Relaxed structures: TiSe2

Biaxial strain was applied to TiSe2 in the (0001) plane. Positive strain is tensile. The atoms and the rest of the lattice relaxed, so that the only stress is the imposed one.

TiSe2 (P-3m1), -0.8% biaxial strain in the (0001) plane, relaxed in PBE+D3(BJ) (VASP):
{"group": "P-3m1", "cell": {"a": 3.454, "c": 5.882}, "sites": [["Se", "2d", "1/3", "2/3", 0.2663], ["Ti", "1a", 0, 0, 0]]}

TiSe2 (P-3m1), -0.8% biaxial strain in the (0001) plane, relaxed in r2SCAN+rVV10 (VASP):
{"group": "P-3m1", "cell": {"a": 3.517, "c": 6.117}, "sites": [["Se", "2d", "1/3", "2/3", 0.2509], ["Ti", "1a", 0, 0, 0]]}

TiSe2 (P-3m1), -0.8% biaxial strain in the (0001) plane, relaxed in LDA (CP2K):
{"group": "P-3m1", "cell": {"a": 3.426, "c": 5.867}, "sites": [["Se", "2d", "1/3", "2/3", 0.2635], ["Ti", "1a", 0, 0, 0]]}

TiSe2 (P-3m1), -1.6% biaxial strain in the (0001) plane, relaxed in PBE+D3(BJ) (VASP):
{"group": "P-3m1", "cell": {"a": 3.426, "c": 5.911}, "sites": [["Se", "2d", "1/3", "2/3", 0.2671], ["Ti", "1a", 0, 0, 0]]}

TiSe2 (P-3m1), -1.6% biaxial strain in the (0001) plane, relaxed in r2SCAN+rVV10 (VASP):
{"group": "P-3m1", "cell": {"a": 3.489, "c": 6.148}, "sites": [["Se", "2d", "1/3", "2/3", 0.2515], ["Ti", "1a", 0, 0, 0]]}

TiSe2 (P-3m1), -1.6% biaxial strain in the (0001) plane, relaxed in LDA (CP2K):
{"group": "P-3m1", "cell": {"a": 3.398, "c": 5.901}, "sites": [["Se", "2d", "1/3", "2/3", 0.264], ["Ti", "1a", 0, 0, 0]]}

TiSe2 (P-3m1), -2.4% biaxial strain in the (0001) plane, other dimensions held, relaxed in PBE+D3(BJ) (VASP):
{"group": "P-3m1", "cell": {"a": 3.398, "c": 5.857}, "sites": [["Se", "2d", "1/3", "2/3", 0.2706], ["Ti", "1a", 0, 0, 0]]}

TiSe2 (P-3m1), -2.4% biaxial strain in the (0001) plane, other dimensions held, relaxed in r2SCAN+rVV10 (VASP):
{"group": "P-3m1", "cell": {"a": 3.46, "c": 6.083}, "sites": [["Se", "2d", "1/3", "2/3", 0.2556], ["Ti", "1a", 0, 0, 0]]}

TiSe2 (P-3m1), -2.4% biaxial strain in the (0001) plane, other dimensions held, relaxed in LDA (CP2K):
{"group": "P-3m1", "cell": {"a": 3.37, "c": 5.838}, "sites": [["Se", "2d", "1/3", "2/3", 0.2681], ["Ti", "1a", 0, 0, 0]]}
